BaSrGa2Ge2 (P4mm)

BaSrGa2Ge2 was modelled from BaSrGa2Al2 (P4mm) by replacing Al by Ge.

How was it computed?
r2SCAN: meta-GGA DFT, gave the structure
PBEsol: plane-wave DFT, relaxed for itself

Computing times, on virtual CPUs of a shared AMD EPYC server
Method | k-points | One run
r2SCAN | 9×9×5 | 59 s on 1 CPU
PBEsol | 9×9×5 | 54 s on 1 CPU
r2SCAN+SOC | 9×9×5 | 2.5 min on 1 CPU
HSE06 | 7×7×4 | 73 s on 4 CPUs
HISS | 7×7×4 | 75 s on 4 CPUs
One run is the wall time to compute the 6-atom cell from scratch, at fixed geometry with those k-points, plus any analysis of its bands, orbitals and charges, which differs between methods.

The plasma energy is the unscreened one, from the bands' slopes on the Fermi surface, which was sampled on a fine grid of its own, and not on the k-mesh. It is not the plasmon's energy, which is shifted by transitions between bands. Among metals that have been measured, Drude fits to optical data mostly come within 10% of such values for simple and noble metals. They are up to about 40% lower for transition metals and their compounds, and lower still for strongly correlated ones. The mean over directions is a root mean square, and can be far from the value in any one direction: here the values in the basal plane and along c differ by a factor of up to 6.2. In so anisotropic a metal, the value for the direction that conducts least is rough, and can be off twofold or more. The resistivity is only the part that phonons cause in a perfect, ordered crystal, by the Boltzmann equation with harmonic phonons and no thermal expansion. In tests, half of 74 compounds measured 1.1 to 2 times r2SCAN's value, or 1.2 to 2.1 times PBEsol's, in part from their defects. A quarter measured more, carbides often several times as much, and a few about a third less than was computed. The mean over directions is the inverse of the mean conductivity, and is near a polycrystal's value.

What does the calculation predict?
Formation energy (eV/atom): r2SCAN gives −0.427, PBEsol gives −0.431
Volume per atom (Å³): r2SCAN gives 27.50, PBEsol gives 26.48
Resistivity from phonons at 300 K (mean over directions), in μΩ cm: r2SCAN gives 32.0, PBEsol gives 33.5
Drude plasma energy (mean over directions), in eV: r2SCAN gives 4.97, PBEsol gives 4.83

It has no band gap in r2SCAN. It has none in HSE06 or HISS either.

What is known of its stability?
At 0 K, r2SCAN finds no imaginary vibration in a supercell of 108 atoms, though the machine-learned potential SevenNet-0 finds almost no stiffness against one strain.

Where are the atoms?
The crystal is tetragonal (P4mm). Its primitive cell in extended XYZ format, in Å:
6
Lattice="4.7335 0 0 0 4.7335 0 0 0 7.3653" pbc="T T T"
Ge 2.367 0 4.933
Ge 0 2.367 4.933
Ga 0 0 3.532
Ga 2.367 2.367 6.355
Sr 2.367 2.367 2.772
Ba 0 0 7.254